Relaxed structures: BN

Sheets with different numbers of (0001) layers were taken from layered BN, stacked as in the bulk. Each sheet stands free in vacuum, and its atoms and in-plane lattice relaxed.

BN (P-6m2), relaxed in rVV10 (Quantum ESPRESSO):
{"group": "P-6m2", "cell": {"a": 2.52, "c": 6.597}, "sites": [["B", "1a", 0, 0, 0], ["B", "1d", "1/3", "2/3", 0.5], ["N", "1c", "1/3", "2/3", 0], ["N", "1f", "2/3", "1/3", 0.5]]}
